Computed properties of Ta3NbC (C2/m)

The starting structure is a calculated one from the Alexandria database (agm005857569).

How was it computed?
Structure relaxed by r2SCAN in our DFT code. Also run on that structure: the hybrid HSE06 (our DFT code). Relaxed separately: PBEsol (our DFT code).

Computing times, on virtual CPUs of a shared AMD EPYC server
Method | k-points | One run
r2SCAN (our DFT code) | 10×6×10 | 90 s on 2 CPUs
r2SCAN (VASP) | 10×6×10 | not given
PBEsol (our DFT code) | 10×6×10 | 66 s on 2 CPUs
r2SCAN+SOC (our DFT code) | 10×6×10 | 3.4 min on 4 CPUs
HSE06 (our DFT code) | 10×6×10 | 2.4 min on 16 CPUs
HSE12s (our DFT code) | 10×6×10 | 2.5 min on 16 CPUs
One run is the wall time to compute the 10-atom cell from scratch, at fixed geometry with those k-points, plus any analysis of its bands, orbitals and charges, which differs between methods.

The formation energy's elemental references include diamond-cubic C. HSE06 tends to make a metal's bands too wide and its moments too large, so a GGA is often nearer to measurement. The density of states is a broadened average over interpolated bands, and can be 20% or more from the value at the Fermi level itself.

Where are the atoms?
The crystal is monoclinic (C2/m). Its primitive cell in POSCAR format:
Ta3NbC
1.0
0 3.1966 0
-1.0878 0 5.0077
9.7551 1.5983 0.0109
C Nb Ta
2 2 6
Direct
0.75 0.2499 0.5
0.25 0.7501 0.5
0.5585 0.2075 0.8829
0.4415 0.7925 0.1171
0.9427 0.2923 0.1146
0.0573 0.7077 0.8854
0.8163 0.8626 0.3674
0.1837 0.1374 0.6326
0.6839 0.6368 0.6321
0.3161 0.3632 0.3679

What is known of its stability?
At 0 K, PBEsol finds no imaginary vibration at the zone centre.

What does the calculation predict?
Property | Method and value
Formation energy (eV/atom) | r2SCAN gives −0.351, PBEsol gives −0.316
Volume per atom (Å³) | r2SCAN gives 15.62, PBEsol gives 15.32
Bulk modulus (GPa) | PBEsol gives 223
Density of states at E_F (states/eV per atom) | r2SCAN gives 0.61, HSE06 gives 0.53, PBEsol gives 0.61
Shear modulus (GPa) | PBEsol gives 90
Debye temperature from elasticity (K) | PBEsol gives 339

It has no band gap in r2SCAN, and the states at the Fermi level are mainly Ta d and Nb d. It has none in HSE06 or HSE12s either.